Crystal record: Ti2MnRu3 (P4/mmm)

This crystal was built from V2MnRu3 (P4/mmm) by replacing V by Ti.

PBEsol: plane-wave DFT (VASP), gave the structure
PET-OMat-S: machine-learned potential, relaxed for itself
mBEEF: meta-GGA DFT (VASP), at the PBEsol geometry

Computing times, on virtual CPUs of a shared Intel Xeon server
Method | k-points | One run
PBEsol (VASP) | 12×12×4 | not given
mBEEF (VASP) | 12×12×4 | not given
r2SCAN (Quantum ESPRESSO) | 12×12×4 | 7.6 min on 16 CPUs
PET-OMat-S | n/a | under 1 s on 1 CPU
PBEsol+DMFT (w2dynamics) | 16×16×6 | not given
One run is the wall time to compute the 6-atom cell from scratch, at fixed geometry with those k-points, plus any analysis of its bands, orbitals and charges, which differs between methods. DMFT's k-points and times are for primitive cells, which can have fewer atoms, and one run covers its bands and all the iterations of its loop.

The formation energy's elemental references include antiferromagnetic fcc Mn. The anisotropy is the energy with the spins across an axis, as a mean over such directions, less that with them along it. Here that axis is the crystal's main axis of symmetry. It is the spin-orbit part alone, with no dipolar or shape energy, for a perfectly ordered crystal at 0 K, from the magnetic force theorem on a finer k-mesh than the one listed (in the first method, 21×21×7). In tests on 17 metals, PBEsol gave the measured sign for 16, but came within a factor of two for only 10. mBEEF is a meta-GGA that was fitted to molecules, solids and adsorption together. Bulk Ti2MnRu3 was computed with parallel spins. At its relaxed geometry under PBEsol, the lower of two antiparallel starts ends about 15 meV per magnetic atom higher, and no other order was tried.

Property | Method and value
Formation energy (eV/atom) | PBEsol gives −0.428, PET-OMat-S gives −0.460
Spin moment per atom (μB) | PBEsol gives 0.54, mBEEF gives 0.60
Volume per atom (Å³) | PBEsol gives 13.74, PET-OMat-S gives 14.27
Magnetocrystalline anisotropy (positive for an easy axis), in meV/atom | PBEsol gives −0.029

It has no band gap in PBEsol, and the states at the Fermi level are mainly Ru d and Mn d. Dynamical mean-field theory (PBEsol+DMFT in w2dynamics; U = 6 eV and J = 0.76 eV on Mn d; U = 4.7 eV and J = 0.62 eV on Ru d; U = 3.7 eV and J = 0.57 eV on Ti d) describes the paramagnet at 600 K. Such results depend on U and J. The paramagnet is a bad metal, in which d electrons of Mn scatter too strongly to form quasiparticles, so it has no mass enhancement. It has unscreened d moments of up to 3.4 μB.

At 0 K, PET-OMat-S finds no imaginary vibration in a supercell of 24 atoms.

The crystal is tetragonal, P4/mmm (No. 123), with a = 3.037 Å, c = 8.937 Å. Its sites are Ti 2g (0, 0, 0.329); Mn 1a (0, 0, 0); Ru 1d (1/2, 1/2, 1/2), 2h (1/2, 1/2, 0.163).